Relaxed structures: SnSi9

One point defect at a time was put into SnSi9: Si vacancy (site 5 of 9); Si vacancy (site 6 of 9); Sn-on-Si antisite (site 6 of 9). The perfect cell has 30 atoms. Its lattice was held, and the atoms relaxed.

SnSi9 (Cm), relaxed in r2SCAN (VASP):
{"group": "Cm", "cell": {"a": 6.795, "b": 3.923, "c": 16.225, "beta": 98.02}, "sites": [["Si", "2a", 0.0019, 0.5, 0.506], ["Si", "2a", 0.1041, 0, 0.3125], ["Si", "2a", 0.1471, 0.5, 0.9409], ["Si", "2a", 0.1954, 0.5, 0.0863], ["Si", "2a", 0.2491, 0, 0.7471], ["Si", "2a", 0.2981, 0, 0.8938], ["Si", "2a", 0.3509, 0.5, 0.5532], ["Si", "2a", 0.4, 0.5, 0.6999], ["Si", "2a", 0.453, 0, 0.3592], ["Sn", "2a", 0.0503, 0, 0.1511]]}

SnSi9 (Cm), relaxed in PBE (VASP):
{"group": "Cm", "cell": {"a": 6.826, "b": 3.941, "c": 16.335, "beta": 98.01}, "sites": [["Si", "2a", 0.002, 0.5, 0.5062], ["Si", "2a", 0.1043, 0, 0.313], ["Si", "2a", 0.1469, 0.5, 0.9404], ["Si", "2a", 0.1953, 0.5, 0.0857], ["Si", "2a", 0.249, 0, 0.7469], ["Si", "2a", 0.298, 0, 0.8935], ["Si", "2a", 0.3509, 0.5, 0.5534], ["Si", "2a", 0.3999, 0.5, 0.6998], ["Si", "2a", 0.4532, 0, 0.3597], ["Sn", "2a", 0.0506, 0, 0.1514]]}

A neutral Si vacancy (site 5 of 9) in SnSi9 (Cm), 30-atom cell, spin-polarized, relaxed in r2SCAN (VASP):
29
Lattice="0 6.7952 0 5.8849 -3.3976 0 -1.9616 -1.1325 -16.0662" pbc="T T T"
Si 3.945 -2.253 -15.082
Si 1.977 1.133 -15.102
Si 0.008 4.543 -15.102
Si 0.026 0.001 -14.306
Si 3.937 0.022 -14.306
Si 1.979 3.408 -14.332
Si 0.063 0.015 -11.918
Si 3.967 0.047 -11.918
Si 2.015 3.429 -11.944
Si 0.04 2.288 -11.195
Si 2.046 -1.125 -11.115
Si 3.972 2.335 -11.115
Si -0.001 2.265 -8.856
Si 2.077 -1.134 -8.721
Si 3.98 2.366 -8.721
Si 1.977 1.174 -8.13
Si 0.043 4.523 -8.13
Si 3.786 -2.344 -6.156
Si 1.882 1.097 -5.788
Si -0.071 4.479 -5.788
Si 3.844 -0.117 -5.171
Si -0.141 -0.01 -5.171
Si 1.92 3.374 -5.102
Sn -0.046 0.008 -2.533
Sn 3.907 -0.043 -2.533
Sn 1.958 3.396 -2.49
Si 1.931 -1.125 -1.4
Si 3.914 2.235 -1.4
Si -0.013 2.257 -1.38

A neutral Si vacancy (site 5 of 9) in SnSi9 (Cm), 30-atom cell, spin-polarized, relaxed in PBE (VASP):
29
Lattice="0 6.8263 0 5.9117 -3.4131 0 -1.9706 -1.1377 -16.1752" pbc="T T T"
Si 3.962 -2.264 -15.176
Si 1.984 1.138 -15.198
Si 0.007 4.562 -15.198
Si 0.024 -0.001 -14.395
Si 3.953 0.022 -14.395
Si 1.986 3.422 -14.421
Si 0.06 0.012 -11.992
Si 3.981 0.046 -11.992
Si 2.023 3.443 -12.018
Si 0.036 2.296 -11.264
Si 2.052 -1.132 -11.18
Si 3.987 2.344 -11.18
Si -0.025 2.261 -8.907
Si 2.118 -1.162 -8.768
Si 3.994 2.415 -8.768
Si 1.987 1.173 -8.194
Si 0.039 4.547 -8.194
Si 3.809 -2.352 -6.243
Si 1.893 1.102 -5.836
Si -0.069 4.502 -5.836
Si 3.865 -0.122 -5.22
Si -0.144 -0.005 -5.22
Si 1.938 3.394 -5.155
Sn -0.044 0.01 -2.557
Sn 3.927 -0.043 -2.557
Sn 1.97 3.413 -2.517
Si 1.942 -1.13 -1.402
Si 3.934 2.247 -1.402
Si -0.012 2.269 -1.381

A neutral Si vacancy (site 6 of 9) in SnSi9 (Cm), 30-atom cell, spin-polarized, relaxed in r2SCAN (VASP):
29
Lattice="0 6.7952 0 5.8849 -3.3976 0 -1.9616 -1.1325 -16.0662" pbc="T T T"
Si 3.999 -2.154 -14.97
Si 2.095 1.142 -14.97
Si 0.043 4.555 -15.037
Si 0.076 0.034 -14.342
Si 2.029 3.447 -14.342
Si 4.057 0.077 -13.975
Si -0.02 -0.041 -12
Si 1.916 3.401 -12
Si 3.863 2.158 -11.415
Si -0.123 2.267 -11.415
Si 1.959 -1.134 -11.277
Si 3.872 2.193 -9.02
Si -0.088 2.257 -9.02
Si 1.918 -1.158 -8.937
Si 3.877 -2.315 -8.217
Si 1.896 1.117 -8.217
Si -0.056 4.498 -8.189
Si 3.909 -2.288 -5.827
Si 1.934 1.132 -5.827
Si -0.019 4.519 -5.799
Si 3.9 -0.014 -5.06
Si -0.016 -0.002 -5.038
Si 1.952 3.384 -5.038
Sn 0.019 0.043 -2.408
Sn 3.942 0.011 -2.429
Sn 2.008 3.393 -2.408
Si 1.969 -1.128 -1.32
Si 0.027 2.324 -1.276
Si 3.988 2.258 -1.276

A neutral Si vacancy (site 6 of 9) in SnSi9 (Cm), 30-atom cell, spin-polarized, relaxed in PBE (VASP):
29
Lattice="0 6.8263 0 5.9117 -3.4131 0 -1.9706 -1.1377 -16.1752" pbc="T T T"
Si 4.014 -2.16 -15.059
Si 2.107 1.143 -15.059
Si 0.034 4.57 -15.121
Si 0.074 0.034 -14.432
Si 2.037 3.46 -14.432
Si 4.07 0.075 -14.023
Si -0.021 -0.035 -12.075
Si 1.93 3.413 -12.075
Si 3.885 2.128 -11.507
Si -0.156 2.301 -11.507
Si 1.993 -1.125 -11.366
Si 3.893 2.204 -9.094
Si -0.086 2.269 -9.094
Si 1.931 -1.16 -9.008
Si 3.899 -2.324 -8.283
Si 1.907 1.125 -8.283
Si -0.055 4.519 -8.254
Si 3.929 -2.298 -5.877
Si 1.945 1.138 -5.877
Si -0.016 4.542 -5.848
Si -0.014 0 -5.08
Si 3.919 -0.013 -5.104
Si 1.963 3.401 -5.08
Sn 0.017 0.043 -2.424
Sn 3.956 0.009 -2.447
Sn 2.017 3.407 -2.424
Si 1.973 -1.136 -1.312
Si 0.024 2.337 -1.27
Si 4.006 2.266 -1.27

A neutral Sn-on-Si antisite (site 6 of 9) in SnSi9 (Cm), 30-atom cell, relaxed in r2SCAN (VASP):
30
Lattice="0 6.7952 0 5.8849 -3.3976 0 -1.9616 -1.1325 -16.0662" pbc="T T T"
Si 3.926 -2.285 -15.159
Si 1.946 1.144 -15.159
Si 0.015 4.539 -15.16
Si 3.923 0 -14.534
Si 0.002 0 -14.368
Si 1.962 3.399 -14.368
Si 0.001 -0.001 -12.001
Sn 3.924 0 -11.996
Si 1.961 3.399 -12.001
Si 1.828 -1.21 -11.182
Si 0.135 2.186 -11.183
Si 3.923 2.421 -11.183
Si 1.941 -1.144 -8.845
Si 0.019 2.252 -8.846
Si 3.921 2.289 -8.846
Si 3.923 -2.253 -8.098
Si 1.972 1.126 -8.098
Si -0.011 4.524 -8.106
Si 3.923 -2.255 -5.752
Si 1.971 1.127 -5.752
Si -0.01 4.525 -5.764
Si 0 -0.005 -5.029
Si 3.927 0.002 -5.001
Si 1.957 3.4 -5.029
Sn 0 -0.013 -2.451
Sn 1.95 3.404 -2.451
Sn 3.935 0.007 -2.43
Si 1.974 -1.125 -1.417
Si 0.004 2.244 -1.417
Si 3.907 2.28 -1.417

A neutral Sn-on-Si antisite (site 6 of 9) in SnSi9 (Cm), 30-atom cell, relaxed in PBE (VASP):
30
Lattice="0 6.8263 0 5.9117 -3.4131 0 -1.9706 -1.1377 -16.1752" pbc="T T T"
Si 3.944 -2.296 -15.258
Si 1.954 1.15 -15.258
Si 0.016 4.56 -15.26
Si 3.941 0 -14.634
Si 0.002 -0.001 -14.461
Si 1.971 3.415 -14.461
Si 0.001 -0.001 -12.082
Sn 3.942 0 -12.077
Si 1.97 3.414 -12.082
Si 1.832 -1.218 -11.254
Si 0.14 2.194 -11.256
Si 3.941 2.437 -11.256
Si 1.949 -1.15 -8.906
Si 0.019 2.261 -8.907
Si 3.939 2.299 -8.907
Si 3.941 -2.263 -8.155
Si 1.981 1.131 -8.155
Si -0.012 4.544 -8.164
Si 3.941 -2.264 -5.796
Si 1.98 1.132 -5.796
Si -0.01 4.545 -5.809
Si -0.001 -0.005 -5.069
Si 1.966 3.415 -5.069
Si 3.945 0.002 -5.038
Sn 0 -0.014 -2.471
Sn 1.958 3.42 -2.471
Sn 3.955 0.008 -2.448
Si 1.984 -1.13 -1.421
Si 0.005 2.252 -1.42
Si 3.924 2.291 -1.42
